Relaxed structures: NbRuIr

In NbRuIr, every Ir atom was replaced by Cu, Zn or Pd. Each began in the structure of NbRuIr, and the atoms and the lattice relaxed within its symmetry.

NbRuIr (P63/mmc), relaxed in LDA (GPAW):
{"group": "P6_3/mmc", "cell": {"a": 4.354, "c": 5.38}, "sites": [["Ir", "2d", "1/3", "2/3", 0.75], ["Nb", "2c", "1/3", "2/3", 0.25], ["Ru", "2a", 0, 0, 0]]}

NbRuIr (P63/mmc), relaxed in r2SCAN (our DFT code):
{"group": "P6_3/mmc", "cell": {"a": 4.414, "c": 5.454}, "sites": [["Ir", "2d", "1/3", "2/3", 0.75], ["Nb", "2c", "1/3", "2/3", 0.25], ["Ru", "2a", 0, 0, 0]]}

NbRuIr (P63/mmc), relaxed in MS-PBEl (VASP):
{"group": "P6_3/mmc", "cell": {"a": 4.403, "c": 5.431}, "sites": [["Ir", "2d", "1/3", "2/3", 0.75], ["Nb", "2c", "1/3", "2/3", 0.25], ["Ru", "2a", 0, 0, 0]]}

NbRuIr (P63/mmc), relaxed in HSE06 (our DFT code):
{"group": "P6_3/mmc", "cell": {"a": 4.389, "c": 5.433}, "sites": [["Ir", "2d", "1/3", "2/3", 0.75], ["Nb", "2c", "1/3", "2/3", 0.25], ["Ru", "2a", 0, 0, 0]]}

NbRuIr (P63/mmc), relaxed in HISS+SOC (our DFT code):
{"group": "P6_3/mmc", "cell": {"a": 4.379, "c": 5.415}, "sites": [["Ir", "2d", "1/3", "2/3", 0.75], ["Nb", "2c", "1/3", "2/3", 0.25], ["Ru", "2a", 0, 0, 0]]}

NbRuIr (P63/mmc), relaxed in vdW-DF-cx (SIESTA):
{"group": "P6_3/mmc", "cell": {"a": 4.408, "c": 5.431}, "sites": [["Ir", "2d", "1/3", "2/3", 0.75], ["Nb", "2c", "1/3", "2/3", 0.25], ["Ru", "2a", 0, 0, 0]]}

NbRuCu (P63/mmc), unstable to distortion according to a learned potential, relaxed in LDA (GPAW):
{"group": "P6_3/mmc", "cell": {"a": 4.231, "c": 5.3}, "sites": [["Cu", "2d", "1/3", "2/3", 0.75], ["Nb", "2c", "1/3", "2/3", 0.25], ["Ru", "2a", 0, 0, 0]]}

NbRuCu (P63/mmc), unstable to distortion according to a learned potential, relaxed in r2SCAN (our DFT code):
{"group": "P6_3/mmc", "cell": {"a": 4.288, "c": 5.377}, "sites": [["Cu", "2d", "1/3", "2/3", 0.75], ["Nb", "2c", "1/3", "2/3", 0.25], ["Ru", "2a", 0, 0, 0]]}

NbRuCu (P63/mmc), unstable to distortion according to a learned potential, relaxed in HSE06 (our DFT code):
{"group": "P6_3/mmc", "cell": {"a": 4.273, "c": 5.37}, "sites": [["Cu", "2d", "1/3", "2/3", 0.75], ["Nb", "2c", "1/3", "2/3", 0.25], ["Ru", "2a", 0, 0, 0]]}

NbRuCu (P63/mmc), unstable to distortion according to a learned potential, relaxed in HISS+SOC (our DFT code):
{"group": "P6_3/mmc", "cell": {"a": 4.277, "c": 5.325}, "sites": [["Cu", "2d", "1/3", "2/3", 0.75], ["Nb", "2c", "1/3", "2/3", 0.25], ["Ru", "2a", 0, 0, 0]]}

NbRuCu (P63/mmc), unstable to distortion according to a learned potential, relaxed in vdW-DF-cx (SIESTA):
{"group": "P6_3/mmc", "cell": {"a": 4.278, "c": 5.361}, "sites": [["Cu", "2d", "1/3", "2/3", 0.75], ["Nb", "2c", "1/3", "2/3", 0.25], ["Ru", "2a", 0, 0, 0]]}

NbRuZn (P63/mmc), unstable to distortion according to a learned potential, relaxed in LDA (GPAW):
{"group": "P6_3/mmc", "cell": {"a": 4.319, "c": 5.315}, "sites": [["Nb", "2c", "1/3", "2/3", 0.25], ["Ru", "2a", 0, 0, 0], ["Zn", "2d", "1/3", "2/3", 0.75]]}

NbRuZn (P63/mmc), unstable to distortion according to a learned potential, relaxed in r2SCAN (our DFT code):
{"group": "P6_3/mmc", "cell": {"a": 4.379, "c": 5.406}, "sites": [["Nb", "2c", "1/3", "2/3", 0.25], ["Ru", "2a", 0, 0, 0], ["Zn", "2d", "1/3", "2/3", 0.75]]}

NbRuZn (P63/mmc), unstable to distortion according to a learned potential, relaxed in HSE06 (our DFT code):
{"group": "P6_3/mmc", "cell": {"a": 4.355, "c": 5.428}, "sites": [["Nb", "2c", "1/3", "2/3", 0.25], ["Ru", "2a", 0, 0, 0], ["Zn", "2d", "1/3", "2/3", 0.75]]}

NbRuZn (P63/mmc), unstable to distortion according to a learned potential, relaxed in HISS+SOC (our DFT code):
{"group": "P6_3/mmc", "cell": {"a": 4.381, "c": 5.36}, "sites": [["Nb", "2c", "1/3", "2/3", 0.25], ["Ru", "2a", 0, 0, 0], ["Zn", "2d", "1/3", "2/3", 0.75]]}

NbRuZn (P63/mmc), unstable to distortion according to a learned potential, relaxed in vdW-DF-cx (SIESTA):
{"group": "P6_3/mmc", "cell": {"a": 4.364, "c": 5.381}, "sites": [["Nb", "2c", "1/3", "2/3", 0.25], ["Ru", "2a", 0, 0, 0], ["Zn", "2d", "1/3", "2/3", 0.75]]}

NbRuPd (P63/mmc), relaxed in LDA (GPAW):
{"group": "P6_3/mmc", "cell": {"a": 4.359, "c": 5.382}, "sites": [["Nb", "2c", "1/3", "2/3", 0.25], ["Pd", "2d", "1/3", "2/3", 0.75], ["Ru", "2a", 0, 0, 0]]}

NbRuPd (P63/mmc), relaxed in r2SCAN (our DFT code):
{"group": "P6_3/mmc", "cell": {"a": 4.421, "c": 5.455}, "sites": [["Nb", "2c", "1/3", "2/3", 0.25], ["Pd", "2d", "1/3", "2/3", 0.75], ["Ru", "2a", 0, 0, 0]]}

NbRuPd (P63/mmc), relaxed in MS-PBEl (VASP):
{"group": "P6_3/mmc", "cell": {"a": 4.413, "c": 5.438}, "sites": [["Nb", "2c", "1/3", "2/3", 0.25], ["Pd", "2d", "1/3", "2/3", 0.75], ["Ru", "2a", 0, 0, 0]]}

NbRuPd (P63/mmc), relaxed in HSE06 (our DFT code):
{"group": "P6_3/mmc", "cell": {"a": 4.4, "c": 5.43}, "sites": [["Nb", "2c", "1/3", "2/3", 0.25], ["Pd", "2d", "1/3", "2/3", 0.75], ["Ru", "2a", 0, 0, 0]]}

NbRuPd (P63/mmc), relaxed in HISS+SOC (our DFT code):
{"group": "P6_3/mmc", "cell": {"a": 4.401, "c": 5.399}, "sites": [["Nb", "2c", "1/3", "2/3", 0.25], ["Pd", "2d", "1/3", "2/3", 0.75], ["Ru", "2a", 0, 0, 0]]}

NbRuPd (P63/mmc), relaxed in vdW-DF-cx (SIESTA):
{"group": "P6_3/mmc", "cell": {"a": 4.413, "c": 5.433}, "sites": [["Nb", "2c", "1/3", "2/3", 0.25], ["Pd", "2d", "1/3", "2/3", 0.75], ["Ru", "2a", 0, 0, 0]]}

NbRuCu (P63/mmc), held on the lattice of NbRuIr, relaxed in PBEsol (our DFT code):
{"group": "P6_3/mmc", "cell": {"a": 4.391, "c": 5.421}, "sites": [["Cu", "2d", "1/3", "2/3", 0.75], ["Nb", "2c", "1/3", "2/3", 0.25], ["Ru", "2a", 0, 0, 0]]}

NbRuCu (P63/mmc), held on the lattice of NbRuIr, relaxed in LDA (GPAW):
{"group": "P6_3/mmc", "cell": {"a": 4.354, "c": 5.38}, "sites": [["Cu", "2d", "1/3", "2/3", 0.75], ["Nb", "2c", "1/3", "2/3", 0.25], ["Ru", "2a", 0, 0, 0]]}

NbRuCu (P63/mmc), held on the lattice of NbRuIr, relaxed in r2SCAN (our DFT code):
{"group": "P6_3/mmc", "cell": {"a": 4.414, "c": 5.455}, "sites": [["Cu", "2d", "1/3", "2/3", 0.75], ["Nb", "2c", "1/3", "2/3", 0.25], ["Ru", "2a", 0, 0, 0]]}

NbRuCu (P63/mmc), held on the lattice of NbRuIr, relaxed in HSE06 (our DFT code):
{"group": "P6_3/mmc", "cell": {"a": 4.389, "c": 5.433}, "sites": [["Cu", "2d", "1/3", "2/3", 0.75], ["Nb", "2c", "1/3", "2/3", 0.25], ["Ru", "2a", 0, 0, 0]]}

NbRuCu (P63/mmc), held on the lattice of NbRuIr, relaxed in HISS+SOC (our DFT code):
{"group": "P6_3/mmc", "cell": {"a": 4.379, "c": 5.414}, "sites": [["Cu", "2d", "1/3", "2/3", 0.75], ["Nb", "2c", "1/3", "2/3", 0.25], ["Ru", "2a", 0, 0, 0]]}

NbRuCu (P63/mmc), held on the lattice of NbRuIr, relaxed in vdW-DF-cx (SIESTA):
{"group": "P6_3/mmc", "cell": {"a": 4.408, "c": 5.432}, "sites": [["Cu", "2d", "1/3", "2/3", 0.75], ["Nb", "2c", "1/3", "2/3", 0.25], ["Ru", "2a", 0, 0, 0]]}
